Relaxed structures: FeRh

Films of FeRh with (110) faces were cut to different thicknesses. Each has the bulk's composition, and bare surfaces. The in-plane lattice was held at the bulk's, and all atoms relaxed.

The (110) surface of FeRh (Pm-3m), 17.0 Å film, spin-polarized, relaxed in PBE (VASP):
16
Lattice="3.0057 0 0 0 4.2507 0 0 0 27.8774" pbc="T T F"
Fe 0 2.125 6.448
Rh 1.503 0 6.595
Fe 0 0 8.603
Rh 1.503 2.125 8.614
Fe 0 2.125 10.741
Rh 1.503 0 10.755
Fe 0 0 12.872
Rh 1.503 2.125 12.878
Rh 1.503 0 14.999
Fe 0 2.125 15.005
Fe 0 0 17.136
Rh 1.503 2.125 17.122
Rh 1.503 0 19.264
Fe 0 2.125 19.274
Rh 1.503 2.125 21.282
Fe 0 0 21.429
